Relaxed structures: TiSn3S4Te4

Biaxial strain was applied to TiSn3S4Te4 in the (100) plane. Positive strain is tensile. Indices refer to the conventional cell of the ordered crystal (C2). The atoms and the rest of the lattice relaxed, so that the only stress is the imposed one.

TiSn3S4Te4 (C2), -1.5% biaxial strain in the (100) plane, relaxed in r2SCAN (VASP):
{"group": "C2", "cell": {"a": 13.061, "b": 7.683, "c": 7.605, "beta": 119.64}, "sites": [["S", "4c", 0.0184, 0.611, 0.2753], ["S", "4c", 0.2156, 0.3854, 0.6981], ["Sn", "2a", 0, 0.3882, 0], ["Sn", "4c", 0.2477, 0.1233, 0.5056], ["Te", "4c", 0.0121, 0.1109, 0.736], ["Te", "4c", 0.2416, 0.8697, 0.7852], ["Ti", "2b", 0, 0.4112, 0.5]]}

TiSn3S4Te4 (C2), -1.5% biaxial strain in the (100) plane, relaxed in PBEsol (VASP):
{"group": "C2", "cell": {"a": 13.027, "b": 7.595, "c": 7.371, "beta": 119.49}, "sites": [["S", "4c", 0.0172, 0.6189, 0.2728], ["S", "4c", 0.2117, 0.3865, 0.7044], ["Sn", "2a", 0, 0.3878, 0], ["Sn", "4c", 0.249, 0.1231, 0.507], ["Te", "4c", 0.0135, 0.1013, 0.7247], ["Te", "4c", 0.2426, 0.8667, 0.8], ["Ti", "2b", 0, 0.4191, 0.5]]}

TiSn3S4Te4 (C2), -0.75% biaxial strain in the (100) plane, relaxed in r2SCAN (VASP):
{"group": "C2", "cell": {"a": 12.989, "b": 7.741, "c": 7.663, "beta": 120.0}, "sites": [["S", "4c", 0.0171, 0.6085, 0.275], ["S", "4c", 0.2172, 0.3847, 0.6975], ["Sn", "2a", 0, 0.3883, 0], ["Sn", "4c", 0.2484, 0.1229, 0.5056], ["Te", "4c", 0.0137, 0.1142, 0.7393], ["Te", "4c", 0.239, 0.871, 0.7805], ["Ti", "2b", 0, 0.4094, 0.5]]}

TiSn3S4Te4 (C2), -0.75% biaxial strain in the (100) plane, relaxed in PBEsol (VASP):
{"group": "C2", "cell": {"a": 12.936, "b": 7.652, "c": 7.427, "beta": 120.01}, "sites": [["S", "4c", 0.0163, 0.6172, 0.2751], ["S", "4c", 0.2138, 0.3827, 0.7039], ["Sn", "2a", 0, 0.3927, 0], ["Sn", "4c", 0.248, 0.1207, 0.5031], ["Te", "4c", 0.0176, 0.1067, 0.7364], ["Te", "4c", 0.2387, 0.8687, 0.7933], ["Ti", "2b", 0, 0.4155, 0.5]]}

TiSn3S4Te4 (C2), +0.75% biaxial strain in the (100) plane, relaxed in r2SCAN (VASP):
{"group": "C2", "cell": {"a": 12.87, "b": 7.858, "c": 7.781, "beta": 120.79}, "sites": [["S", "4c", 0.0141, 0.6037, 0.2739], ["S", "4c", 0.22, 0.3825, 0.6957], ["Sn", "2a", 0, 0.3886, 0], ["Sn", "4c", 0.2493, 0.1214, 0.5047], ["Te", "4c", 0.017, 0.1204, 0.7448], ["Te", "4c", 0.2336, 0.8738, 0.7707], ["Ti", "2b", 0, 0.4076, 0.5]]}

TiSn3S4Te4 (C2), +0.75% biaxial strain in the (100) plane, relaxed in PBEsol (VASP):
{"group": "C2", "cell": {"a": 12.812, "b": 7.768, "c": 7.541, "beta": 120.79}, "sites": [["S", "4c", 0.0139, 0.6121, 0.2757], ["S", "4c", 0.2169, 0.3793, 0.7021], ["Sn", "2a", 0, 0.3963, 0], ["Sn", "4c", 0.2474, 0.1185, 0.5001], ["Te", "4c", 0.0226, 0.1144, 0.7466], ["Te", "4c", 0.233, 0.8715, 0.7825], ["Ti", "2b", 0, 0.4121, 0.5]]}

TiSn3S4Te4 (C2), +1.5% biaxial strain in the (100) plane, relaxed in r2SCAN (VASP):
{"group": "C2", "cell": {"a": 12.823, "b": 7.917, "c": 7.839, "beta": 121.22}, "sites": [["S", "4c", 0.0125, 0.6015, 0.2733], ["S", "4c", 0.2213, 0.3814, 0.6948], ["Sn", "2a", 0, 0.3886, 0], ["Sn", "4c", 0.2497, 0.1207, 0.504], ["Te", "4c", 0.0187, 0.1233, 0.7472], ["Te", "4c", 0.2311, 0.8753, 0.7658], ["Ti", "2b", 0, 0.4073, 0.5]]}

TiSn3S4Te4 (C2), +1.5% biaxial strain in the (100) plane, relaxed in PBEsol (VASP):
{"group": "C2", "cell": {"a": 12.744, "b": 7.826, "c": 7.597, "beta": 121.13}, "sites": [["S", "4c", 0.0127, 0.6096, 0.276], ["S", "4c", 0.2185, 0.3772, 0.7011], ["Sn", "2a", 0, 0.398, 0], ["Sn", "4c", 0.2471, 0.1174, 0.4982], ["Te", "4c", 0.0248, 0.1179, 0.7515], ["Te", "4c", 0.2299, 0.8739, 0.7767], ["Ti", "2b", 0, 0.4101, 0.5]]}

TiSn3S4Te4 (C2), +1.5% biaxial strain in the (100) plane, other dimensions held, relaxed in r2SCAN (VASP):
{"group": "C2", "cell": {"a": 12.979, "b": 7.917, "c": 7.839, "beta": 120.77}, "sites": [["S", "4c", 0.0151, 0.6016, 0.2745], ["S", "4c", 0.2188, 0.3827, 0.6927], ["Sn", "2a", 0, 0.3864, 0], ["Sn", "4c", 0.2494, 0.121, 0.5043], ["Te", "4c", 0.0159, 0.123, 0.7421], ["Te", "4c", 0.2348, 0.8739, 0.7691], ["Ti", "2b", 0, 0.4093, 0.5]]}

TiSn3S4Te4 (C2), +1.5% biaxial strain in the (100) plane, other dimensions held, relaxed in PBEsol (VASP):
{"group": "C2", "cell": {"a": 12.922, "b": 7.826, "c": 7.597, "beta": 120.8}, "sites": [["S", "4c", 0.0146, 0.6091, 0.2748], ["S", "4c", 0.2157, 0.3805, 0.6988], ["Sn", "2a", 0, 0.393, 0], ["Sn", "4c", 0.248, 0.1187, 0.5009], ["Te", "4c", 0.0215, 0.1164, 0.7407], ["Te", "4c", 0.2342, 0.8716, 0.7811], ["Ti", "2b", 0, 0.4142, 0.5]]}
